MgCuCr4Se8 (F-43m)

This crystal was built from CuCr2Se4 (Fd-3m) by replacing 50% of the Cu by Mg in an ordered pattern.

VASP relaxed the cell in PBE, with PBE PAW potentials (Mg, Cr_pv, Cu, Se), a 500 eV cutoff, Gaussian smearing of 0.1 eV. A copy was also relaxed with the machine-learned potential PET-OMat-S.

Computing times, on virtual CPUs of a shared server
Method | k-points | One run
PBE (VASP) | 5×5×5 | 2.4 min on 6 CPUs
PET-OMat-S | n/a | under 1 s on 1 CPU
One run is the wall time to compute the 14-atom cell from scratch, at fixed geometry with those k-points, plus any analysis of its bands, orbitals and charges, which differs between methods.

The density of states is a broadened average over interpolated bands, and can be 20% or more from the value at the Fermi level itself. The orbitals' densities at the program's own Fermi level add up to more than the PBE density of states. Two such values in three are over 10% too low, and some by half. Bulk MgCuCr4Se8 was computed with parallel spins. At its relaxed geometry under PBE, one antiparallel start ends about 70 meV per magnetic atom higher, and no other order was tried.

{"space_group": "F-43m (No. 216)", "abc_angstrom": [10.589, 10.589, 10.589], "angles": [90, 90, 90], "sites": [["Cr", "16e", 0.1232, 0.1232, 0.6232], ["Mg", "4a", 0, 0, 0], ["Cu", "4c", 0.25, 0.25, 0.25], ["Se", "16e", 0.1166, 0.1166, 0.3834], ["Se", "16e", 0.138, 0.138, 0.862]]}

Formation energy (eV/atom): PBE gives −0.594, PET-OMat-S gives −0.602
Spin moment per atom (μB): PBE gives 0.79
Volume per atom (Å³): PBE gives 21.20, PET-OMat-S gives 21.20
Bulk modulus (GPa): PET-OMat-S gives 68
Density of states within 0.4 eV of E_F (states/eV per atom): PBE gives 0.29

It has no band gap in PBE, and the states at the Fermi level are mainly Se p and Cr d.

At 0 K, PET-OMat-S finds no imaginary vibration at the zone centre. Its PBE energy of mixing from CuCr2Se4 and MgCr2Se4 in the I41/amd structure is +15 meV/atom.